Relaxed structures: Ga8P3As5

One point defect at a time was put into Ga8P3As5: As vacancy (site 2 of 3); Ga-on-As antisite (site 2 of 3); As interstitial. The perfect cell has 32 atoms. Its lattice was held, and the atoms relaxed.

Ga8P3As5 (P2), relaxed in r2SCAN:
{"group": "P2", "cell": {"a": 7.899, "b": 5.583, "c": 8.826, "beta": 116.54}, "sites": [["As", "1c", 0.5, 0.75, 0], ["As", "2e", 0.2452, 0.7501, 0.5001], ["As", "2e", 0.3719, 0.2503, 0.2483], ["Ga", "1b", 0, 0.483, 0.5], ["Ga", "1d", 0.5, 0.5051, 0.5], ["Ga", "2e", 0.1169, 0.9967, 0.2443], ["Ga", "2e", 0.242, 0.5018, 0.9951], ["Ga", "2e", 0.3699, 0.0077, 0.751], ["P", "1a", 0, 0.7495, 0], ["P", "2e", 0.1233, 0.2496, 0.7517]]}

Ga8P3As5 (P2), relaxed in PBEsol:
{"group": "P2", "cell": {"a": 7.886, "b": 5.572, "c": 8.809, "beta": 116.54}, "sites": [["As", "1c", 0.5, 0.7498, 0], ["As", "2e", 0.2448, 0.7502, 0.5003], ["As", "2e", 0.3718, 0.2503, 0.2484], ["Ga", "1b", 0, 0.4818, 0.5], ["Ga", "1d", 0.5, 0.5059, 0.5], ["Ga", "2e", 0.1165, 0.9963, 0.2441], ["Ga", "2e", 0.2417, 0.5018, 0.9951], ["Ga", "2e", 0.3696, 0.0083, 0.7512], ["P", "1a", 0, 0.7494, 0], ["P", "2e", 0.1232, 0.2496, 0.752]]}

A neutral As vacancy (site 2 of 3) in Ga8P3As5 (P2), 32-atom cell, relaxed in r2SCAN:
31
Lattice="-3.9525 0 7.897 7.8993 5.5828 -0.0029 -7.8993 5.5828 0.0029" pbc="T T T"
P -0.013 1.409 0.034
Ga 1.906 2.818 0.001
As -3.939 6.999 0.02
As 3.923 7.008 0.033
Ga 1.906 8.408 0.082
P 1.913 4.198 1.945
Ga 0.023 5.625 1.884
As -1.999 9.759 1.943
As -1.926 4.159 1.991
P -6.037 4.278 2.001
Ga -4.013 5.507 2.032
Ga 3.877 5.542 2.013
Ga -8.016 5.77 2.111
Ga -1.305 2.509 3.798
As -3.773 1.465 3.931
Ga -5.857 2.859 3.901
As -4.169 7.034 3.942
As 0.039 6.978 3.937
Ga -2.036 8.319 3.905
Ga 1.598 2.908 3.952
As -1.925 4.083 5.807
P -5.864 4.168 5.899
P 1.974 4.243 5.919
Ga -3.93 5.575 5.896
Ga 3.89 5.669 5.935
As -2.049 9.759 5.906
Ga 0.007 5.566 5.959
Ga -7.861 5.315 6.213
P -3.936 6.981 7.841
Ga -5.85 8.387 7.804
Ga -5.886 2.792 7.872

A neutral As vacancy (site 2 of 3) in Ga8P3As5 (P2), 32-atom cell, relaxed in PBEsol:
31
Lattice="-3.9462 0 7.8826 7.8859 5.5725 -0.0033 -7.8859 5.5725 0.0033" pbc="T T T"
P -0.015 1.409 0.041
As -3.929 6.993 0.027
As 3.912 6.994 0.039
Ga 1.9 8.402 0.086
P 1.904 4.185 1.944
Ga 0.02 5.614 1.88
As -1.991 9.746 1.94
As -1.923 4.14 2.002
P -6.043 4.285 2
Ga -4.009 5.49 2.029
Ga 3.864 5.529 2.019
Ga -8.011 5.784 2.129
Ga -1.275 2.458 3.779
As -3.755 1.476 3.925
Ga -5.844 2.862 3.891
Ga 1.586 2.888 3.946
As -4.166 7.025 3.933
As 0.046 6.962 3.934
Ga -2.029 8.3 3.898
As -1.92 4.053 5.772
P -5.852 4.164 5.886
P 1.97 4.234 5.904
Ga -3.917 5.559 5.88
Ga 3.878 5.664 5.927
As -2.051 9.746 5.893
Ga 0.001 5.547 5.952
Ga -7.848 5.328 6.179
P -3.925 6.964 7.822
Ga -5.832 8.372 7.786
Ga -5.88 2.792 7.856
Ga -2.046 2.816 7.881

A neutral Ga-on-As antisite (site 2 of 3) in Ga8P3As5 (P2), 32-atom cell, spin-polarized, relaxed in r2SCAN:
32
Lattice="-3.9525 0 7.897 7.8993 5.5828 -0.0029 -7.8993 5.5828 0.0029" pbc="T T T"
P 0.017 1.384 0.032
Ga 1.934 2.786 0.041
As 3.964 6.982 0.001
Ga 1.932 8.339 0.04
As -1.971 4.218 1.943
Ga 0.04 5.61 1.922
P -5.939 4.163 1.957
P 1.964 4.216 1.952
Ga 3.921 5.549 1.966
Ga -7.866 5.562 1.966
Ga -4.022 5.553 1.961
As -1.973 9.739 1.951
As -3.949 1.403 3.949
Ga -1.937 2.819 3.936
As -4.045 6.989 3.947
As 0.033 6.976 3.949
Ga -1.999 8.338 3.949
Ga -5.912 2.878 3.953
Ga 1.912 2.951 3.955
Ga -7.855 6.959 3.963
As -2 4.207 5.941
P 2.011 4.223 5.947
Ga -7.84 5.487 5.888
Ga 0.046 5.546 5.936
As -1.999 9.745 5.947
P -5.889 4.153 5.954
Ga -4.014 5.608 5.967
Ga 3.932 5.617 5.975
Ga -5.899 8.354 7.835
Ga -5.86 2.763 7.879
As -7.911 6.963 7.859
P -3.964 6.985 7.895

A neutral Ga-on-As antisite (site 2 of 3) in Ga8P3As5 (P2), 32-atom cell, spin-polarized, relaxed in PBEsol:
32
Lattice="-3.9462 0 7.8826 7.8859 5.5725 -0.0033 -7.8859 5.5725 0.0033" pbc="T T T"
P 0.019 1.38 0.032
Ga 1.928 2.784 0.041
P -0.015 6.973 0
Ga 1.927 8.316 0.04
P -5.925 4.15 1.95
As -1.964 4.204 1.949
P 1.962 4.213 1.944
Ga 0.041 5.6 1.918
As -1.961 9.728 1.95
Ga -4.013 5.538 1.956
Ga 3.917 5.54 1.962
Ga -7.835 5.557 1.963
As -3.947 1.404 3.942
Ga -1.928 2.8 3.944
Ga -5.904 2.879 3.949
Ga 1.905 2.946 3.936
As -4.044 6.978 3.936
As 0.036 6.963 3.943
Ga -1.996 8.318 3.94
Ga -7.837 6.944 3.956
P -5.884 4.151 5.946
As -2.005 4.204 5.93
P 2.006 4.21 5.932
Ga -7.837 5.476 5.876
Ga 0.047 5.531 5.924
As -2.003 9.724 5.938
Ga -4.015 5.604 5.957
Ga 3.918 5.608 5.963
As -7.899 6.951 7.842
Ga -5.889 8.341 7.821
Ga -5.845 2.759 7.866
As 0.015 6.97 7.88

A neutral As interstitial in Ga8P3As5 (P2), 32-atom cell, spin-polarized, relaxed in r2SCAN:
33
Lattice="-3.9525 0 7.897 7.8993 5.5828 -0.0029 -7.8993 5.5828 0.0029" pbc="T T T"
As 3.961 6.907 0.095
As -3.925 6.968 0.081
P 0.012 6.958 0.105
Ga -1.905 8.348 0.093
Ga 1.959 8.31 0.086
P -0.043 1.249 0.187
Ga 1.922 2.624 0.422
As -1.929 4.143 1.836
P -5.889 4.181 1.962
Ga -3.945 5.511 2.012
Ga 0.059 5.574 2.02
Ga -7.881 5.461 2.071
Ga 3.913 5.486 2.081
As -1.985 9.677 2.113
P 1.959 4.17 2.156
Ga -1.904 2.658 3.754
Ga -5.835 2.954 3.939
As -3.954 1.373 4.03
As -7.817 6.922 4.033
As -3.981 6.912 4.04
As 0.187 7.048 3.98
Ga -1.938 8.243 4.064
Ga -5.888 8.432 4.09
As -1.641 4.815 4.989
P -6.072 4.176 5.946
Ga -7.969 5.523 6.015
Ga 0.33 5.6 5.994
As -2.013 9.704 6.004
P 2.113 4.131 6.061
Ga -4.221 5.611 6.101
Ga 3.966 5.575 6.081
As -2.968 3.477 6.345
Ga -5.883 2.708 7.812

A neutral As interstitial in Ga8P3As5 (P2), 32-atom cell, spin-polarized, relaxed in PBEsol:
33
Lattice="-3.9462 0 7.8826 7.8859 5.5725 -0.0033 -7.8859 5.5725 0.0033" pbc="T T T"
As -3.885 6.933 0.088
P 0.04 6.932 0.102
As 3.977 6.93 0.116
Ga -1.877 8.314 0.073
Ga 1.962 8.305 0.099
P -0.028 1.247 0.182
Ga 1.95 2.605 0.361
As -1.923 4.128 1.916
P -5.889 4.186 1.97
Ga 3.901 5.447 2.044
Ga -3.94 5.5 2.03
Ga 0.057 5.572 2.024
P 1.943 4.158 2.092
Ga -7.874 5.469 2.078
As -1.973 9.649 2.093
Ga -1.935 2.633 3.854
Ga -5.816 2.952 3.944
Ga 1.973 2.883 4.05
As -4.009 6.943 4.015
As 3.901 6.893 3.996
As 0.192 7.032 3.986
As -7.809 6.915 4.051
Ga -1.936 8.225 4.052
As -1.731 4.958 4.948
P 2.072 4.128 6.044
P -5.999 4.163 5.962
Ga -7.92 5.488 6.015
Ga 0.281 5.596 6.017
As -2.008 9.689 5.992
Ga -4.136 5.609 6.067
Ga 3.935 5.556 6.069
As -2.984 3.338 6.226
Ga -5.834 2.718 7.839
